Relaxed structures: CaMgBi

The outermost plane of Ca on both faces of a (100) film of CaMgBi was replaced by Sr, Ba or La. The film has 24 atoms in its cell. They relaxed, at the in-plane lattice that an earlier step gave it.

A (100) film of CaMgBi, about 9 Å thick (on the ordered crystal's own axes), relaxed in PBEsol:
24
Lattice="16.3078 0 0 0 4.5028 0 0 0 19.7548" pbc="T T F"
Mg 0 0 6.385
Bi 2.087 2.251 6.368
Bi 14.221 2.251 6.368
Mg 8.154 0 6.525
Ca 5.296 2.251 6.591
Ca 11.011 2.251 6.591
Mg 0 2.251 8.586
Ca 2.693 0 8.669
Bi 5.961 0 8.719
Bi 10.347 0 8.719
Ca 13.615 0 8.669
Mg 8.154 2.251 8.946
Mg 0 0 10.809
Bi 2.193 2.251 11.036
Bi 14.115 2.251 11.036
Ca 5.461 2.251 11.086
Ca 10.847 2.251 11.086
Mg 8.154 0 11.169
Ca 2.858 0 13.163
Ca 13.45 0 13.163
Mg 0 2.251 13.229
Bi 6.067 0 13.387
Bi 10.24 0 13.387
Mg 8.154 2.251 13.37

A (100) film of CaMgBi, about 9 Å thick (on the ordered crystal's own axes), relaxed in r2SCAN:
24
Lattice="16.3078 0 0 0 4.5028 0 0 0 19.7548" pbc="T T F"
Mg 0 0 6.332
Bi 2.096 2.251 6.323
Bi 14.212 2.251 6.323
Mg 8.154 0 6.523
Ca 5.31 2.251 6.538
Ca 10.998 2.251 6.538
Mg 0 2.251 8.538
Ca 2.687 0 8.641
Ca 13.621 0 8.641
Bi 5.977 0 8.699
Bi 10.331 0 8.699
Mg 8.154 2.251 8.955
Mg 0 0 10.799
Bi 2.177 2.251 11.056
Ca 5.467 2.251 11.114
Ca 10.841 2.251 11.114
Bi 14.131 2.251 11.056
Mg 8.154 0 11.217
Ca 2.844 0 13.217
Ca 13.464 0 13.217
Mg 0 2.251 13.232
Bi 6.058 0 13.432
Bi 10.25 0 13.432
Mg 8.154 2.251 13.423

A (100) film of CaMgBi, about 9 Å thick (on the ordered crystal's own axes), with Sr for the outermost Ca, relaxed in PBEsol:
24
Lattice="16.3078 0 0 0 4.5028 0 0 0 20.0231" pbc="T T F"
Mg 0 0 6.513
Bi 2.055 2.251 6.497
Sr 5.377 2.251 6.492
Sr 10.931 2.251 6.492
Bi 14.253 2.251 6.497
Mg 8.154 0 6.648
Mg 0 2.251 8.735
Ca 2.712 0 8.801
Ca 13.596 0 8.801
Bi 5.982 0 8.879
Bi 10.325 0 8.879
Mg 8.154 2.251 9.063
Mg 0 0 10.96
Bi 2.171 2.251 11.144
Bi 14.136 2.251 11.144
Ca 5.442 2.251 11.222
Ca 10.866 2.251 11.222
Mg 8.154 0 11.288
Mg 0 2.251 13.375
Sr 2.777 0 13.531
Bi 6.099 0 13.526
Bi 10.209 0 13.526
Sr 13.531 0 13.531
Mg 8.154 2.251 13.51

A (100) film of CaMgBi, about 9 Å thick (on the ordered crystal's own axes), with Sr for the outermost Ca, relaxed in r2SCAN:
24
Lattice="16.3078 0 0 0 4.5028 0 0 0 20.0231" pbc="T T F"
Sr 5.395 2.251 6.43
Sr 10.913 2.251 6.43
Mg 0 0 6.46
Bi 2.063 2.251 6.455
Bi 14.245 2.251 6.455
Mg 8.154 0 6.662
Mg 0 2.251 8.691
Ca 2.71 0 8.775
Ca 13.598 0 8.775
Bi 5.995 0 8.866
Bi 10.313 0 8.866
Mg 8.154 2.251 9.07
Mg 0 0 10.953
Bi 2.159 2.251 11.157
Ca 5.444 2.251 11.249
Ca 10.864 2.251 11.249
Bi 14.149 2.251 11.157
Mg 8.154 0 11.332
Mg 0 2.251 13.361
Sr 2.759 0 13.593
Bi 6.091 0 13.568
Bi 10.217 0 13.568
Sr 13.549 0 13.593
Mg 8.154 2.251 13.563

A (100) film of CaMgBi, about 9 Å thick (on the ordered crystal's own axes), with Ba for the outermost Ca, relaxed in PBEsol:
24
Lattice="16.3078 0 0 0 4.5028 0 0 0 20.0231" pbc="T T F"
Ba 5.395 2.251 6.241
Ba 10.913 2.251 6.241
Mg 0 0 6.592
Mg 8.154 0 6.643
Bi 2.029 2.251 6.586
Bi 14.279 2.251 6.586
Bi 5.976 0 8.818
Bi 10.331 0 8.818
Mg 0 2.251 8.824
Ca 2.719 0 8.863
Ca 13.589 0 8.863
Mg 8.154 2.251 8.985
Mg 0 0 11.038
Mg 8.154 0 11.199
Bi 2.177 2.251 11.205
Ca 5.435 2.251 11.16
Ca 10.873 2.251 11.16
Bi 14.13 2.251 11.205
Bi 6.125 0 13.437
Bi 10.183 0 13.437
Mg 0 2.251 13.38
Mg 8.154 2.251 13.431
Ba 2.759 0 13.783
Ba 13.549 0 13.783

A (100) film of CaMgBi, about 9 Å thick (on the ordered crystal's own axes), with Ba for the outermost Ca, relaxed in r2SCAN:
24
Lattice="16.3078 0 0 0 4.5028 0 0 0 20.0231" pbc="T T F"
Ba 5.414 2.251 6.156
Ba 10.894 2.251 6.156
Mg 0 0 6.543
Bi 2.034 2.251 6.542
Bi 14.274 2.251 6.542
Mg 8.154 0 6.673
Ca 2.722 0 8.832
Bi 5.989 0 8.815
Bi 10.319 0 8.815
Ca 13.586 0 8.832
Mg 0 2.251 8.782
Mg 8.154 2.251 9.001
Mg 0 0 11.022
Mg 8.154 0 11.241
Bi 2.165 2.251 11.208
Ca 5.432 2.251 11.191
Ca 10.876 2.251 11.191
Bi 14.143 2.251 11.208
Mg 0 2.251 13.35
Bi 6.12 0 13.481
Bi 10.188 0 13.481
Mg 8.154 2.251 13.48
Ba 2.74 0 13.867
Ba 13.568 0 13.867

A (100) film of CaMgBi, about 9 Å thick (on the ordered crystal's own axes), with La for the outermost Ca, relaxed in PBEsol:
24
Lattice="16.3078 0 0 0 4.5028 0 0 0 20.0231" pbc="T T F"
Mg 0 0 6.627
Mg 8.154 0 6.584
Bi 2.153 2.251 6.584
La 5.393 2.251 6.64
La 10.915 2.251 6.64
Bi 14.155 2.251 6.584
Ca 2.666 0 8.847
Ca 13.642 0 8.847
Mg 0 2.251 8.781
Bi 5.917 0 8.859
Bi 10.391 0 8.859
Mg 8.154 2.251 8.896
Mg 0 0 11.127
Mg 8.154 0 11.243
Bi 2.237 2.251 11.164
Ca 5.488 2.251 11.176
Ca 10.82 2.251 11.176
Bi 14.071 2.251 11.164
La 2.761 0 13.383
Bi 6.001 0 13.439
Bi 10.307 0 13.439
La 13.546 0 13.383
Mg 0 2.251 13.439
Mg 8.154 2.251 13.396

A (100) film of CaMgBi, about 9 Å thick (on the ordered crystal's own axes), with La for the outermost Ca, relaxed in r2SCAN:
24
Lattice="16.3078 0 0 0 4.5028 0 0 0 20.0231" pbc="T T F"
Mg 0 0 6.584
Mg 8.154 0 6.556
Bi 2.137 2.251 6.551
La 5.409 2.251 6.553
La 10.899 2.251 6.553
Bi 14.171 2.251 6.551
Ca 2.661 0 8.834
Bi 5.922 0 8.829
Bi 10.386 0 8.829
Ca 13.646 0 8.834
Mg 0 2.251 8.767
Mg 8.154 2.251 8.879
Mg 0 0 11.144
Bi 2.232 2.251 11.195
Ca 5.492 2.251 11.189
Ca 10.815 2.251 11.189
Bi 14.076 2.251 11.195
Mg 8.154 0 11.256
Mg 8.154 2.251 13.439
La 2.745 0 13.471
Bi 6.017 0 13.472
Bi 10.291 0 13.472
La 13.563 0 13.471
Mg 0 2.251 13.467
